Relaxed structures: In2AlF6

In In2AlF6, a fraction x of the Al atoms was replaced by Ga. Every composition used one cell of 18 atoms with 2 of these sites, and the atoms and the lattice relaxed.

In4AlGaF12 (C2/m), unstable to distortion according to a learned potential, relaxed in PBEsol (VASP):
{"group": "C2/m", "cell": {"a": 9.896, "b": 7.223, "c": 7.905, "beta": 114.84}, "sites": [["Al", "2d", 0, 0.5, 0.5], ["F", "4i", 0.107, 0, 0.2626], ["F", "4i", 0.1128, 0.5, 0.7474], ["F", "8j", 0.1223, 0.3272, 0.4705], ["F", "8j", 0.1327, 0.1757, 0.9753], ["Ga", "2a", 0, 0, 0], ["In", "4i", 0.1613, 0.5, 0.0351], ["In", "4i", 0.1837, 0, 0.556]]}

In2GaF6 (C2/m), relaxed in r2SCAN (VASP):
{"group": "C2/m", "cell": {"a": 7.996, "b": 7.228, "c": 4.847, "beta": 112.28}, "sites": [["F", "4i", 0.1412, 0, 0.7649], ["F", "8j", 0.1599, 0.1765, 0.2556], ["Ga", "2a", 0, 0, 0], ["In", "4i", 0.1259, 0.5, 0.341]]}

In2GaF6 (C2/m), relaxed in PBEsol (VASP):
{"group": "C2/m", "cell": {"a": 7.978, "b": 7.254, "c": 4.886, "beta": 112.71}, "sites": [["F", "4i", 0.143, 0, 0.7695], ["F", "8j", 0.16, 0.1764, 0.2572], ["Ga", "2a", 0, 0, 0], ["In", "4i", 0.1259, 0.5, 0.3421]]}
